Relaxed structures: WO3

In WO3, one W atom in 8 was replaced by Li or Ir. All runs used one cell of 32 atoms, in which the atoms and the lattice relaxed.

Li substituting for W in WO3 (P4/nmm), 1 in 8, spin-polarized, relaxed in r2SCAN (VASP):
{"group": "I4mm", "cell": {"a": 10.719, "c": 7.854}, "sites": [["Li", "2a", 0, 0, 0.747], ["O", "2a", 0, 0, 0.4913], ["O", "2a", 0, 0, 0.9907], ["O", "4b", 0, 0.5, 0.496], ["O", "8c", 0.1229, 0.1229, 0.2606], ["O", "8c", 0.1289, 0.1289, 0.7343], ["O", "8c", 0.2416, 0.2416, 0.0065], ["O", "16e", 0.1229, 0.3742, 0.2512], ["W", "2a", 0, 0, 0.2108], ["W", "4b", 0, 0.5, 0.2201], ["W", "8c", 0.243, 0.243, 0.7782]]}

Ir substituting for W in WO3 (P4/nmm), 1 in 8, spin-polarized, relaxed in r2SCAN (VASP):
{"group": "I4mm", "cell": {"a": 10.67, "c": 7.829}, "sites": [["Ir", "2a", 0, 0, 0.7352], ["O", "2a", 0, 0, 0.5041], ["O", "2a", 0, 0, 0.9938], ["O", "4b", 0, 0.5, 0.4919], ["O", "8c", 0.1244, 0.1244, 0.2532], ["O", "8c", 0.1258, 0.1258, 0.7503], ["O", "8c", 0.2494, 0.2494, 0.0046], ["O", "16e", 0.1247, 0.3748, 0.2476], ["W", "2a", 0, 0, 0.2215], ["W", "4b", 0, 0.5, 0.2169], ["W", "8c", 0.249, 0.249, 0.7786]]}

Ir substituting for W in WO3 (P4/nmm), 1 in 8, spin-polarized, relaxed in PBEsol (VASP) (doubtful):
{"group": "I4mm", "cell": {"a": 10.7, "c": 7.71}, "sites": [["Ir", "2a", 0, 0, 0.7404], ["O", "2a", 0, 0, 0.5011], ["O", "2a", 0, 0, 0.9968], ["O", "4b", 0, 0.5, 0.4905], ["O", "8c", 0.1247, 0.1247, 0.7513], ["O", "8c", 0.1251, 0.1251, 0.2535], ["O", "8c", 0.2495, 0.2495, 0.0051], ["O", "16e", 0.1249, 0.3749, 0.7472], ["W", "2a", 0, 0, 0.2341], ["W", "4b", 0, 0.5, 0.2213], ["W", "8c", 0.2492, 0.2492, 0.7717]]}

Ir substituting for W in WO3 (P4/nmm), 1 in 8, spin-polarized, relaxed in LDA (SIESTA) (doubtful):
{"group": "I4mm", "cell": {"a": 10.63, "c": 7.633}, "sites": [["Ir", "2a", 0, 0, 0.0085], ["O", "2a", 0, 0, 0.2489], ["O", "2a", 0, 0, 0.7543], ["O", "4b", 0, 0.5, 0.2617], ["O", "8c", 0.1241, 0.1241, 0.9987], ["O", "8c", 0.1252, 0.1252, 0.4958], ["O", "8c", 0.2493, 0.2493, 0.7434], ["O", "16e", 0.1248, 0.3748, 0.0031], ["W", "2a", 0, 0, 0.5136], ["W", "4b", 0, 0.5, 0.029], ["W", "8c", 0.2491, 0.2491, 0.9792]]}
